Triclinic ZnHgC4O8 from first principles

ZnHgC4O8 was built from ZnC2O4 (P21/c) by replacing 50% of the Zn by Hg in an ordered pattern.

How was it computed?
Our DFT code relaxed the cell in PBEsol, with our DFT code's soft PAW datasets, plane waves to 420 eV, Gaussian smearing of 0.02 eV. That geometry also served for the hybrid PBE0@PBE (GPAW). A copy was also relaxed with the machine-learned potential SevenNet-0+D3(BJ).

Computing times, on virtual CPUs of a shared Intel Xeon (Granite Rapids) server
Method | k-points | One run
PBEsol (our DFT code) | 6×5×5 | 2.1 min on 1 CPU
r2SCAN (our DFT code) | 6×5×5 | 79 s on 1 CPU
PBE0@PBE (GPAW) | 3×3×3 | not given
SevenNet-0+D3(BJ) | n/a | under 1 s on 1 CPU
One run is the wall time to compute the 14-atom cell from scratch, at fixed geometry with those k-points, plus any analysis of its bands, orbitals and charges, which differs between methods.

The PBE0@PBE k-mesh misses a band edge, which was reached by a step of 0.23 eV along the PBEsol bands. Spin-orbit coupling is left out of the properties listed below, though the crystal holds Hg. The formation energy's elemental references include diamond-cubic C.

Where are the atoms?
Triclinic, P-1 (No. 2), with a = 5.357 Å, b = 5.652 Å, c = 5.885 Å, α = 67.2°, β = 85.5°, γ = 86.8°
C 2i (0.879, 0.458, 0.089), 2i (0.390, 0.041, 0.416)
O 2i (0.297, 0.264, 0.367), 2i (0.778, 0.252, 0.115), 2i (0.210, 0.403, 0.800), 2i (0.680, 0.125, 0.660)
Hg 1a (0, 0, 0)
Zn 1h (1/2, 1/2, 1/2)

What does the calculation predict?
Property | PBEsol | PBE0@PBE | SevenNet-0+D3(BJ)
Band gap (eV) | 2.43 | 5.07 | n/a
Formation energy (eV/atom) | −1.103 | n/a | −1.115
Volume per atom (Å³) | 11.69 | n/a | 11.70
Bulk modulus (GPa) | 41 | n/a | 38

In PBEsol the gap is direct; the valence edge is mainly O p; the conduction edge is mainly O p and C p.

What is known of its stability?
At 0 K, PBEsol finds no imaginary vibration at the zone centre. Its PBEsol energy of mixing from ZnC2O4 and HgC2O4 in the P21/c structure is +24 meV/atom.